Relaxed structures from a DFT study of interstitial C in Ga2O3 (C2/m)

They can include metastable forms and reference structures, such as a clean host or a free molecule. Learned potentials proposed many of the starting structures, and made any amorphous part.

A periodic cell (CGa32O48), relaxed in DD-RSH-CAM:
81
Lattice="7.5168 1.5199 -5.6385 -6.1282 7.5993 -0.0024 4.7396 7.5993 5.6432" pbc="T T T"
O 3.461 6.047 -5.26
Ga 5.346 2.994 -4.598
Ga 5.34 6.034 -4.604
O 7.237 3.01 -4.285
O 1.116 7.563 -4.259
Ga 8.196 4.533 -3.99
Ga 2.129 6.065 -3.958
Ga 2.092 9.092 -4.009
O 5.028 7.537 -3.454
O 5.024 1.495 -3.434
O 5.031 4.525 -3.441
O 2.524 3.023 -2.207
O 2.545 6.071 -2.198
O 8.566 7.566 -2.185
O 2.485 9.129 -2.223
O 2.515 12.162 -2.21
Ga 5.414 4.543 -1.655
Ga 5.498 7.582 -1.705
Ga -0.687 9.11 -1.662
Ga 5.464 10.591 -1.658
Ga -0.675 6.052 -1.629
O 0.298 4.527 -1.366
O 0.275 7.592 -1.377
O 6.448 9.086 -1.35
O 0.273 10.633 -1.354
O 6.403 6.045 -1.339
Ga 5.552 13.503 -1.273
O 6.55 11.982 -1.157
Ga 2.168 1.488 -1.064
Ga 2.169 7.618 -1.085
Ga 2.195 4.545 -1.046
Ga 8.314 6.062 -1.012
Ga 8.349 9.086 -1.023
Ga 2.196 10.639 -1.044
O 4.103 7.656 -0.462
O 4.07 4.593 -0.356
O -2.036 6.05 -0.367
O 10.24 9.046 -0.388
O -2.048 9.092 -0.379
O 4.093 10.653 -0.378
O 4.065 13.655 -0.215
O 2.003 2.992 0.329
O 2 6.14 0.281
O 2.057 9.132 0.342
O -4.071 7.563 0.355
O 8.164 7.572 0.389
O 8.243 10.577 0.396
O 2.027 12.145 0.374
Ga 3.962 6.257 0.815
Ga -2.18 7.518 1.034
Ga 3.96 9.202 1.015
Ga -2.199 10.477 1.008
Ga 3.906 12.176 1.114
Ga 3.926 15.174 1.082
O -0.264 4.547 1.349
O -0.263 7.583 1.349
O 5.873 9.143 1.342
O 5.817 6.071 1.364
O -0.265 10.597 1.386
O 5.849 12.167 1.406
Ga 0.718 6.071 1.647
Ga 6.859 10.649 1.643
Ga 6.805 7.597 1.659
Ga 0.737 9.091 1.659
Ga 0.674 12.143 1.657
O 3.681 7.711 2.12
O -2.5 8.963 2.215
O 3.614 10.661 2.215
O 3.283 5.326 2.306
O 3.581 13.674 2.266
C -2.549 11.737 2.511
O 1.193 9.065 3.431
O 1.115 12.124 3.437
O 1.107 15.168 3.434
Ga 4.039 7.5 3.908
Ga 4.087 10.588 3.981
O 5.014 9.044 4.256
O -1.089 13.603 4.332
Ga 0.902 10.579 4.591
Ga 0.816 13.646 4.598
O 2.735 10.611 5.27
